Relaxed structures: MnB2

In MnB2, one Mn atom in 8 was replaced by Mg, Zn or Cd. All runs used one cell of 24 atoms, in which the atoms and the lattice relaxed.

MnB2 (P6/mmm), spin-polarized, relaxed in HSE06:
{"group": "P6/mmm", "cell": {"a": 3.03, "c": 3.12}, "sites": [["B", "2d", "1/3", "2/3", 0.5], ["Mn", "1a", 0, 0, 0]]}

Mg substituting for Mn in MnB2 (P6/mmm), 1 in 8, spin-polarized, relaxed in r2SCAN:
{"group": "P6/mmm", "cell": {"a": 6.02, "c": 6.163}, "sites": [["B", "4h", "1/3", "2/3", 0.2523], ["B", "12o", 0.1675, 0.3349, 0.2507], ["Mg", "1a", 0, 0, 0], ["Mn", "1b", 0, 0, 0.5], ["Mn", "3f", 0, 0.5, 0], ["Mn", "3g", 0, 0.5, 0.5]]}

Mg substituting for Mn in MnB2 (P6/mmm), 1 in 8, spin-polarized, relaxed in PBEsol:
{"group": "P6/mmm", "cell": {"a": 5.966, "c": 5.908}, "sites": [["B", "4h", "1/3", "2/3", 0.2519], ["B", "12o", 0.1677, 0.3353, 0.2532], ["Mg", "1a", 0, 0, 0], ["Mn", "1b", 0, 0, 0.5], ["Mn", "3f", 0, 0.5, 0], ["Mn", "3g", 0, 0.5, 0.5]]}

Mg substituting for Mn in MnB2 (P6/mmm), 1 in 8, spin-polarized, relaxed in HSE06:
{"group": "P6/mmm", "cell": {"a": 6.067, "c": 6.352}, "sites": [["B", "4h", "1/3", "2/3", 0.2522], ["B", "12o", 0.167, 0.334, 0.2497], ["Mg", "1a", 0, 0, 0], ["Mn", "1b", 0, 0, 0.5], ["Mn", "3f", 0, 0.5, 0], ["Mn", "3g", 0, 0.5, 0.5]]}

Zn substituting for Mn in MnB2 (P6/mmm), 1 in 8, spin-polarized, relaxed in r2SCAN:
{"group": "P6/mmm", "cell": {"a": 6.023, "c": 6.18}, "sites": [["B", "4h", "1/3", "2/3", 0.2504], ["B", "12o", 0.1671, 0.3342, 0.2505], ["Mn", "1b", 0, 0, 0.5], ["Mn", "3f", 0, 0.5, 0], ["Mn", "3g", 0, 0.5, 0.5], ["Zn", "1a", 0, 0, 0]]}

Zn substituting for Mn in MnB2 (P6/mmm), 1 in 8, spin-polarized, relaxed in PBEsol:
{"group": "P6/mmm", "cell": {"a": 5.969, "c": 5.903}, "sites": [["B", "4h", "1/3", "2/3", 0.2498], ["B", "12o", 0.1674, 0.3348, 0.2527], ["Mn", "1b", 0, 0, 0.5], ["Mn", "3f", 0, 0.5, 0], ["Mn", "3g", 0, 0.5, 0.5], ["Zn", "1a", 0, 0, 0]]}

Zn substituting for Mn in MnB2 (P6/mmm), 1 in 8, spin-polarized, relaxed in HSE06:
{"group": "P6/mmm", "cell": {"a": 6.068, "c": 6.389}, "sites": [["B", "4h", "1/3", "2/3", 0.25], ["B", "12o", 0.1666, 0.3331, 0.2507], ["Mn", "1b", 0, 0, 0.5], ["Mn", "3f", 0, 0.5, 0], ["Mn", "3g", 0, 0.5, 0.5], ["Zn", "1a", 0, 0, 0]]}

Cd substituting for Mn in MnB2 (P6/mmm), 1 in 8, spin-polarized, relaxed in r2SCAN:
{"group": "P6/mmm", "cell": {"a": 6.065, "c": 6.383}, "sites": [["B", "4h", "1/3", "2/3", 0.2529], ["B", "12o", 0.1687, 0.3373, 0.2604], ["Cd", "1a", 0, 0, 0], ["Mn", "1b", 0, 0, 0.5], ["Mn", "3f", 0, 0.5, 0], ["Mn", "3g", 0, 0.5, 0.5]]}

Cd substituting for Mn in MnB2 (P6/mmm), 1 in 8, spin-polarized, relaxed in PBEsol:
{"group": "P6/mmm", "cell": {"a": 5.994, "c": 6.085}, "sites": [["B", "4h", "1/3", "2/3", 0.2517], ["B", "12o", 0.1691, 0.3382, 0.2634], ["Cd", "1a", 0, 0, 0], ["Mn", "1b", 0, 0, 0.5], ["Mn", "3f", 0, 0.5, 0], ["Mn", "3g", 0, 0.5, 0.5]]}

Cd substituting for Mn in MnB2 (P6/mmm), 1 in 8, spin-polarized, relaxed in HSE06:
{"group": "P6/mmm", "cell": {"a": 6.109, "c": 6.6}, "sites": [["B", "4h", "1/3", "2/3", 0.2519], ["B", "12o", 0.1678, 0.3357, 0.2599], ["Cd", "1a", 0, 0, 0], ["Mn", "1b", 0, 0, 0.5], ["Mn", "3f", 0, 0.5, 0], ["Mn", "3g", 0, 0.5, 0.5]]}
